Relaxed structures: HfTiO4

In HfTiO4, every Ti atom was replaced by V, Zr, Nb or Sn. Each began in the structure of HfTiO4, and the atoms and the lattice relaxed within its symmetry.

HfVO4 (P21212), spin-polarized, relaxed in PBEsol (VASP):
{"group": "P2_12_12", "cell": {"a": 4.639, "b": 5.037, "c": 5.568}, "sites": [["Hf", "2a", 0, 0, 0.5902], ["O", "4c", 0.2191, 0.656, 0.6437], ["O", "4c", 0.2336, 0.175, 0.8881], ["V", "2b", 0, 0.5, 0.9218]]}

HfZrO4 (P21212), relaxed in r2SCAN (VASP):
{"group": "P2_12_12", "cell": {"a": 4.933, "b": 5.223, "c": 5.727}, "sites": [["Hf", "2a", 0, 0, 0.5692], ["O", "4c", 0.2227, 0.1722, 0.8532], ["O", "4c", 0.228, 0.6759, 0.6428], ["Zr", "2b", 0, 0.5, 0.9321]]}

HfZrO4 (P21212), relaxed in PBEsol (VASP):
{"group": "P2_12_12", "cell": {"a": 4.933, "b": 5.197, "c": 5.694}, "sites": [["Hf", "2a", 0, 0, 0.5676], ["O", "4c", 0.2231, 0.1735, 0.8516], ["O", "4c", 0.228, 0.6767, 0.6451], ["Zr", "2b", 0, 0.5, 0.9339]]}

HfNbO4 (P21212), relaxed in PBEsol (VASP):
{"group": "P2_12_12", "cell": {"a": 4.789, "b": 5.247, "c": 5.68}, "sites": [["Hf", "2a", 0, 0, 0.589], ["Nb", "2b", 0, 0.5, 0.9122], ["O", "4c", 0.2226, 0.6658, 0.6308], ["O", "4c", 0.2254, 0.1682, 0.8816]]}

HfSnO4 (P21212), relaxed in r2SCAN (VASP):
{"group": "P2_12_12", "cell": {"a": 4.845, "b": 5.199, "c": 5.724}, "sites": [["Hf", "2a", 0, 0, 0.5696], ["O", "4c", 0.2227, 0.6728, 0.6448], ["O", "4c", 0.231, 0.1728, 0.8534], ["Sn", "2b", 0, 0.5, 0.9242]]}

HfNbO4 (P21212), held on the lattice of HfTiO4, relaxed in r2SCAN (VASP):
{"group": "P2_12_12", "cell": {"a": 4.697, "b": 5.082, "c": 5.626}, "sites": [["Hf", "2a", 0, 0, 0.5735], ["Nb", "2b", 0, 0.5, 0.9247], ["O", "4c", 0.2272, 0.6716, 0.6452], ["O", "4c", 0.2361, 0.17, 0.8585]]}

HfNbO4 (P21212), held on the lattice of HfTiO4, relaxed in PBEsol (VASP):
{"group": "P2_12_12", "cell": {"a": 4.691, "b": 5.062, "c": 5.609}, "sites": [["Hf", "2a", 0, 0, 0.5755], ["Nb", "2b", 0, 0.5, 0.9222], ["O", "4c", 0.2288, 0.6714, 0.6465], ["O", "4c", 0.2372, 0.1709, 0.8592]]}
